Relaxed structures: Sr2GaTaO6

In Sr2GaTaO6, every Ta atom was replaced by Sb or Bi. Each began in the structure of Sr2GaTaO6, and the atoms and the lattice relaxed within its symmetry.

Sr2GaBiO6 (Fm-3m), unstable to distortion according to a learned potential, relaxed in PBEsol (VASP):
{"group": "Fm-3m", "cell": {"a": 8.063}, "sites": [["Bi", "4a", 0, 0, 0], ["Ga", "4b", 0, 0, 0.5], ["O", "24e", 0, 0, 0.257], ["Sr", "8c", 0.25, 0.25, 0.25]]}

Sr2GaBiO6 (Fm-3m), held on the lattice of Sr2GaTaO6, relaxed in PBEsol (VASP):
{"group": "Fm-3m", "cell": {"a": 7.887}, "sites": [["Bi", "4a", 0, 0, 0], ["Ga", "4b", 0, 0, 0.5], ["O", "24e", 0, 0, 0.2575], ["Sr", "8c", 0.25, 0.25, 0.25]]}
